Relaxed structures: MgWO4

In MgWO4, one W atom in 4 was replaced by Si or Er. All runs used one cell of 24 atoms, in which the atoms and the lattice relaxed.

MgWO4 (P2/c), relaxed in PBEsol:
{"group": "P2/c", "cell": {"a": 4.692, "b": 5.683, "c": 4.921, "beta": 90.56}, "sites": [["Mg", "2e", 0, 0.1716, 0.25], ["O", "4g", 0.2424, 0.1227, 0.6004], ["O", "4g", 0.2845, 0.3933, 0.0641], ["W", "2f", 0.5, 0.3185, 0.75]]}

Si substituting for W in MgWO4 (P2/c), 1 in 4, spin-polarized, relaxed in PBEsol:
24
Lattice="-4.56 0 -4.9116 4.6867 0 -4.8824 -4.6233 -5.6255 -0.0146" pbc="T T T"
Mg 0.111 -0.975 -8.57
W -2.185 -3.789 -8.52
O -5.64 -4.891 -7.907
O -1.297 -2.122 -7.618
O -3.198 -3.369 -6.949
O -3.333 -0.828 -6.822
O 1.176 -0.665 -6.827
Mg -4.614 -4.69 -6.145
Si -2.232 -2.008 -6.129
O -1.132 -0.828 -5.435
O 3.606 -0.665 -5.401
O -1.267 -3.369 -5.308
O -5.841 -3.379 -5.194
O 1.36 -2.211 -4.589
O -3.168 -2.122 -4.64
O -8.072 -4.891 -4.38
O -3.481 -4.935 -4.427
W -2.28 -3.789 -3.737
Mg 0.048 -0.981 -3.673
O -5.67 -4.935 -2.948
O -1.265 -2.211 -2.757
O -3.311 -3.379 -2.181
Mg -4.537 -4.69 -1.23
W -2.296 -1.784 -1.232

Er substituting for W in MgWO4 (P2/c), 1 in 4, spin-polarized, relaxed in PBEsol:
24
Lattice="-4.6717 0 -5.067 4.7563 0 -4.9939 -4.714 -5.7214 -0.0365" pbc="T T T"
W -2.269 -3.892 -8.857
Mg 0.074 -0.909 -8.803
O -5.818 -5.032 -8.064
O -1.233 -2.286 -8.059
O -3.364 -3.524 -7.348
O 1.203 -0.715 -7.013
Mg -4.662 -4.754 -6.325
Er -2.304 -1.883 -6.306
O 3.617 -0.715 -5.527
O -0.963 -0.604 -5.465
O -6.018 -3.479 -5.444
O -1.244 -3.524 -5.264
O 1.391 -2.247 -4.719
O -8.218 -5.032 -4.622
O -3.375 -2.286 -4.554
O -3.509 -4.991 -4.548
W -2.34 -3.892 -3.756
Mg 0.032 -0.995 -3.773
O -5.855 -4.991 -3.071
O -1.328 -2.247 -2.826
O -3.347 -3.479 -2.175
O 1.027 -0.604 -2.08
Mg -4.703 -4.754 -1.294
W -2.346 -1.825 -1.276
